Relaxed structures: MnTiO3

Biaxial strain was applied to MnTiO3 in the (0001) plane. Positive strain is tensile. The atoms and the rest of the lattice relaxed, so that the only stress is the imposed one.

MnTiO3 (R3c), -3% biaxial strain in the (0001) plane, spin-polarized, relaxed in r2SCAN (VASP):
{"group": "R3c", "cell": {"a": 5.019, "c": 14.224}, "sites": [["Mn", "6a", 0, 0, 0.2841], ["O", "18b", 0.0479, 0.3441, 0.0616], ["Ti", "6a", 0, 0, 0.4974]]}

MnTiO3 (R3c), -3% biaxial strain in the (0001) plane, spin-polarized, relaxed in PBE (VASP):
{"group": "R3c", "cell": {"a": 5.026, "c": 14.402}, "sites": [["Mn", "6a", 0, 0, 0.2131], ["O", "18b", 0.0111, 0.3743, 0.2726], ["Ti", "6a", 0, 0, 0.0027]]}

MnTiO3 (R3c), -1.5% biaxial strain in the (0001) plane, spin-polarized, relaxed in r2SCAN (VASP):
{"group": "R3c", "cell": {"a": 5.097, "c": 14.009}, "sites": [["Mn", "6a", 0, 0, 0.2818], ["O", "18b", 0.0506, 0.3437, 0.0621], ["Ti", "6a", 0, 0, 0.4984]]}

MnTiO3 (R3c), -1.5% biaxial strain in the (0001) plane, spin-polarized, relaxed in PBE (VASP):
{"group": "R3c", "cell": {"a": 5.103, "c": 14.206}, "sites": [["Mn", "6a", 0, 0, 0.2153], ["O", "18b", 0.0104, 0.3775, 0.2723], ["Ti", "6a", 0, 0, 0.0016]]}

MnTiO3 (R3c), +1.5% biaxial strain in the (0001) plane, spin-polarized, relaxed in r2SCAN (VASP):
{"group": "R3c", "cell": {"a": 5.252, "c": 13.626}, "sites": [["Mn", "6a", 0, 0, 0.2215], ["O", "18b", 0.0087, 0.3875, 0.2707], ["Ti", "6a", 0, 0, 0.4999]]}

MnTiO3 (R3c), +1.5% biaxial strain in the (0001) plane, spin-polarized, relaxed in PBE (VASP):
{"group": "R3c", "cell": {"a": 5.259, "c": 13.835}, "sites": [["Mn", "6a", 0, 0, 0.2811], ["O", "18b", 0.0487, 0.3417, 0.0615], ["Ti", "6a", 0, 0, 0.0006]]}

MnTiO3 (R3c), +3% biaxial strain in the (0001) plane, spin-polarized, relaxed in r2SCAN (VASP):
{"group": "R3c", "cell": {"a": 5.33, "c": 13.451}, "sites": [["Mn", "6a", 0, 0, 0.2231], ["O", "18b", 0.0076, 0.3889, 0.2705], ["Ti", "6a", 0, 0, 0.499]]}

MnTiO3 (R3c), +3% biaxial strain in the (0001) plane, spin-polarized, relaxed in PBE (VASP):
{"group": "R3c", "cell": {"a": 5.336, "c": 13.668}, "sites": [["Mn", "6a", 0, 0, 0.2798], ["O", "18b", 0.0504, 0.3404, 0.0617], ["Ti", "6a", 0, 0, 0.0016]]}

MnTiO3 (R3c), +3% biaxial strain in the (0001) plane, other dimensions held, spin-polarized, relaxed in r2SCAN (VASP):
{"group": "R3c", "cell": {"a": 5.33, "c": 13.811}, "sites": [["Mn", "6a", 0, 0, 0.2205], ["O", "18b", 0.0064, 0.388, 0.2716], ["Ti", "6a", 0, 0, 0.4985]]}

MnTiO3 (R3c), +3% biaxial strain in the (0001) plane, other dimensions held, spin-polarized, relaxed in PBE (VASP):
{"group": "R3c", "cell": {"a": 5.336, "c": 14.014}, "sites": [["Mn", "6a", 0, 0, 0.2821], ["O", "18b", 0.0494, 0.3391, 0.0607], ["Ti", "6a", 0, 0, 0.0022]]}
